Relaxed structures: Mo4SeTe7

In Mo4SeTe7, every Mo atom was replaced by V, W or Re. Each began in the structure of Mo4SeTe7, and the atoms and the lattice relaxed within its symmetry.

V4SeTe7 (P3m1), held on the lattice of Mo4SeTe7, spin-polarized, relaxed in rev-vdW-DF2 (VASP):
{"group": "P3m1", "cell": {"a": 3.506, "c": 27.882}, "sites": [["Se", "1b", "1/3", "2/3", 0.3126], ["Te", "1b", "1/3", "2/3", 0.4311], ["Te", "1b", "1/3", "2/3", 0.8133], ["Te", "1b", "1/3", "2/3", 0.9405], ["Te", "1c", "2/3", "1/3", 0.0664], ["Te", "1c", "2/3", "1/3", 0.1936], ["Te", "1c", "2/3", "1/3", 0.5598], ["Te", "1c", "2/3", "1/3", 0.6871], ["V", "1b", "1/3", "2/3", 0.13], ["V", "1b", "1/3", "2/3", 0.6235], ["V", "1c", "2/3", "1/3", 0.3654], ["V", "1c", "2/3", "1/3", 0.8768]]}
